Relaxed structures: Nb3VC2

The amount of N in Nb3VC2 was varied, by putting it in place of one C atom (next to 6 Nb) in cells of 24 and 12 atoms. In each cell the atoms and the lattice relaxed.

N substituting for C (next to 6 Nb) in Nb3VC2 (P3m1), 12.5% N, relaxed in PBE:
{"group": "P3m1", "cell": {"a": 6.179, "c": 9.696}, "sites": [["C", "1a", 0, 0, 0.0129], ["C", "3d", 0.0001, 0.5, 0.4945], ["C", "3d", 0.0001, 0.5, 0.0131], ["N", "1a", 0, 0, 0.4946], ["Nb", "1b", "1/3", "2/3", 0.365], ["Nb", "1b", "1/3", "2/3", 0.8808], ["Nb", "1c", "2/3", "1/3", 0.6239], ["Nb", "3d", 0.1667, 0.3333, 0.6231], ["Nb", "3d", 0.3333, 0.1666, 0.8814], ["Nb", "3d", 0.3335, 0.1667, 0.3659], ["V", "1c", "2/3", "1/3", 0.1228], ["V", "3d", 0.1666, 0.3333, 0.1219]]}

N substituting for C (next to 6 Nb) in Nb3VC2 (P3m1), 25% N, relaxed in PBE:
12
Lattice="2.6748 1.5443 0 -2.6748 1.5443 0 0 0 19.3247" pbc="T T T"
C 0 0 0.162
V -0.892 1.544 1.227
Nb 0.892 1.544 3.55
N 0 0 4.772
Nb -0.892 1.544 5.994
Nb 0.892 1.544 8.47
C 0 0 9.757
V -0.892 1.544 10.809
Nb 0.892 1.544 13.185
C 0 0 14.444
Nb -0.892 1.544 15.703
Nb 0.892 1.544 18.214
